Relaxed structures: InBiTe2

In InBiTe2, every Bi atom was replaced by Y or La. Each began in the structure of InBiTe2, and the atoms and the lattice relaxed within its symmetry.

InBiTe2 (R3m), relaxed in vdW-DF2 (SIESTA):
{"group": "R3m", "cell": {"a": 4.703, "c": 25.944}, "sites": [["Bi", "3a", 0, 0, 0.0001], ["In", "3a", 0, 0, 0.8255], ["Te", "3a", 0, 0, 0.4094], ["Te", "3a", 0, 0, 0.597]]}

InYTe2 (R3m), relaxed in PBEsol (our DFT code):
{"group": "R3m", "cell": {"a": 4.282, "c": 24.471}, "sites": [["In", "3a", 0, 0, 0.8321], ["Te", "3a", 0, 0, 0.4066], ["Te", "3a", 0, 0, 0.593], ["Y", "3a", 0, 0, 0.0001]]}

InYTe2 (R3m), relaxed in HSE06 (our DFT code):
{"group": "R3m", "cell": {"a": 4.386, "c": 24.861}, "sites": [["In", "3a", 0, 0, 0.1683], ["Te", "3a", 0, 0, 0.4045], ["Te", "3a", 0, 0, 0.5954], ["Y", "3a", 0, 0, 0.9998]]}

InYTe2 (R3m), relaxed in vdW-DF2 (SIESTA):
{"group": "R3m", "cell": {"a": 4.555, "c": 25.875}, "sites": [["In", "3a", 0, 0, 0.8316], ["Te", "3a", 0, 0, 0.402], ["Te", "3a", 0, 0, 0.598], ["Y", "3a", 0, 0, 0.0002]]}

InLaTe2 (R3m), relaxed in vdW-DF2 (SIESTA):
{"group": "R3m", "cell": {"a": 4.786, "c": 25.901}, "sites": [["In", "3a", 0, 0, 0.8295], ["La", "3a", 0, 0, 0.0002], ["Te", "3a", 0, 0, 0.4064], ["Te", "3a", 0, 0, 0.5959]]}

InYTe2 (R3m), held on the lattice of InBiTe2, relaxed in r2SCAN (our DFT code):
{"group": "R3m", "cell": {"a": 4.459, "c": 24.775}, "sites": [["In", "3a", 0, 0, 0.8311], ["Te", "3a", 0, 0, 0.4045], ["Te", "3a", 0, 0, 0.5962], ["Y", "3a", 0, 0, 0.0001]]}

InYTe2 (R3m), held on the lattice of InBiTe2, relaxed in PBEsol (our DFT code):
{"group": "R3m", "cell": {"a": 4.375, "c": 23.9}, "sites": [["In", "3a", 0, 0, 0.8318], ["Te", "3a", 0, 0, 0.4064], ["Te", "3a", 0, 0, 0.5937], ["Y", "3a", 0, 0, 0]]}

InYTe2 (R3m), held on the lattice of InBiTe2, relaxed in HSE06 (our DFT code):
{"group": "R3m", "cell": {"a": 4.446, "c": 24.658}, "sites": [["In", "3a", 0, 0, 0.1687], ["Te", "3a", 0, 0, 0.4038], ["Te", "3a", 0, 0, 0.5957], ["Y", "3a", 0, 0, 0.9998]]}

InYTe2 (R3m), held on the lattice of InBiTe2, relaxed in vdW-DF2 (SIESTA):
{"group": "R3m", "cell": {"a": 4.705, "c": 25.92}, "sites": [["In", "3a", 0, 0, 0.8305], ["Te", "3a", 0, 0, 0.4009], ["Te", "3a", 0, 0, 0.6003], ["Y", "3a", 0, 0, 0.0003]]}
